Monoclinic Nb3VMo2Al2 from first principles

This crystal was modelled from V2MoAl (Ama2) by replacing 75% of the V by Nb in an ordered pattern.

The geometry is from r2SCAN (VASP, 500 eV cutoff) under symmetry constraints. Values from PBEsol (Quantum ESPRESSO), the machine-learned potential PET-OMAD-S and BEEF-vdW (VASP) follow a separate relaxation.

Computing times, on virtual CPUs of a shared Intel Xeon server
Method | k-points | One run
r2SCAN (VASP) | 8×8×8 | not given
PBEsol (Quantum ESPRESSO) | 8×8×8 | 2.1 min on 16 CPUs
BEEF-vdW (VASP) | 8×8×8 | not given
PET-OMAD-S | n/a | under 1 s on 1 CPU
One run is the wall time to compute the 8-atom cell from scratch, at fixed geometry with those k-points, plus any analysis of its bands, orbitals and charges, which differs between methods.

BEEF-vdW is a GGA with nonlocal correlation for dispersion forces, fitted with surface chemistry in mind. The density of states is a broadened average over interpolated bands, and can be 20% or more from the value at the Fermi level itself.

data_Nb3VMo2Al2
_symmetry_space_group_name_H-M 'C2'
_symmetry_Int_Tables_number 5
_cell_length_a 7.13
_cell_length_b 7.178
_cell_length_c 5.012
_cell_angle_alpha 90
_cell_angle_beta 90.39
_cell_angle_gamma 90
loop_
_atom_site_label
_atom_site_fract_x
_atom_site_fract_y
_atom_site_fract_z
Al1 0.2473 0.7567 0.2526
Nb1 0 0.0115 0
V1 0 0.9957 0.5
Nb2 0.1285 0.3849 0.2527
Mo1 0.3744 0.1312 0.2473

Formation energy (eV/atom): r2SCAN gives −0.226, PBEsol gives −0.191, PET-OMAD-S gives −0.188, BEEF-vdW gives −0.197
Volume per atom (Å³): r2SCAN gives 16.03, PBEsol gives 15.67, PET-OMAD-S gives 15.68, BEEF-vdW gives 16.24
Bulk modulus (GPa): PET-OMAD-S gives 167
Density of states within 0.4 eV of E_F (states/eV per atom): r2SCAN gives 1.05, PBEsol gives 1.10, BEEF-vdW gives 1.15

It has no band gap in r2SCAN, and the states at the Fermi level are mainly Nb d, Mo d and V d.

At 0 K, PET-OMAD-S finds no imaginary vibration in a supercell of 64 atoms. Its r2SCAN energy of mixing from V2MoAl and Nb2MoAl in the Ama2 structure is +15 meV/atom.